Relaxed structures: NbWMo2

In NbWMo2, every W atom was replaced by Ti or Ta. Each began in the structure of NbWMo2, and the atoms and the lattice relaxed within its symmetry.

NbTaMo2 (Fm-3m), held on the lattice of NbWMo2, relaxed in PBE (GPAW):
{"group": "Fm-3m", "cell": {"a": 6.39}, "sites": [["Mo", "8c", 0.25, 0.25, 0.25], ["Nb", "4b", 0, 0, 0.5], ["Ta", "4a", 0, 0, 0]]}

NbTaMo2 (Fm-3m), held on the lattice of NbWMo2, relaxed in r2SCAN (our DFT code):
{"group": "Fm-3m", "cell": {"a": 6.372}, "sites": [["Mo", "8c", 0.25, 0.25, 0.25], ["Nb", "4b", 0, 0, 0.5], ["Ta", "4a", 0, 0, 0]]}
